Cubic Sc3Sb from first principles

Sc3Sb was built from Ti3Ir (Pm-3n) by replacing Ir by Sb, then replacing Ti by Sc.

The geometry is from r2SCAN (our DFT code, 500 eV cutoff) under symmetry constraints. Values from the hybrid HSE06 (our DFT code), PBEsol (our DFT code) and the machine-learned potential PET-MAD-S 1.6 follow a separate relaxation.

Computing times, on virtual CPUs of a shared AMD EPYC server
Method | k-points | One run
r2SCAN (our DFT code) | 8×8×8 | 46 s on 1 CPU
PBEsol (our DFT code) | 8×8×8 | 27 s on 1 CPU
r2SCAN+D3(BJ) (our DFT code) | 8×8×8 | 28 s on 1 CPU
OFR2 (VASP) | 8×8×8 | not given
HSE06 (our DFT code) | 7×7×7 | 52 s on 8 CPUs
PET-MAD-S 1.6 | n/a | under 1 s on 1 CPU
One run is the wall time to compute the 8-atom cell from scratch, at fixed geometry with those k-points, plus any analysis of its bands, orbitals and charges, which differs between methods.

HSE06 tends to make a metal's bands too wide and its moments too large, so a GGA is often nearer to measurement. The density of states is a broadened average over interpolated bands, and can be 20% or more from the value at the Fermi level itself.

Cubic, Pm-3n (No. 223), with a = 5.670 Å
Sc 6c (0, 1/2, 1/4)
Sb 2a (0, 0, 0)

Property | Method and value
Formation energy (eV/atom) | r2SCAN gives −0.545, HSE06 gives −0.546, PBEsol gives −0.515, PET-MAD-S 1.6 gives −0.512
Volume per atom (Å³) | r2SCAN gives 22.79, HSE06 gives 23.04, PBEsol gives 21.90, PET-MAD-S 1.6 gives 22.53
Bulk modulus (GPa) | PBEsol gives 70, PET-MAD-S 1.6 gives 65
Density of states at E_F (states/eV per atom) | r2SCAN gives 1.11, HSE06 gives 0.67, PBEsol gives 1.39
Shear modulus (GPa) | PBEsol gives 39, PET-MAD-S 1.6 gives 32
Debye temperature from elasticity (K) | PBEsol gives 334, PET-MAD-S 1.6 gives 308
Highest phonon at Γ (cm⁻¹) | r2SCAN gives 311, HSE06 gives 336, PBEsol gives 300, PET-MAD-S 1.6 gives 301

It has no band gap in r2SCAN, and the states at the Fermi level are mainly Sc d. It has none in HSE06 either.

At 0 K, r2SCAN finds no imaginary vibration at the zone centre.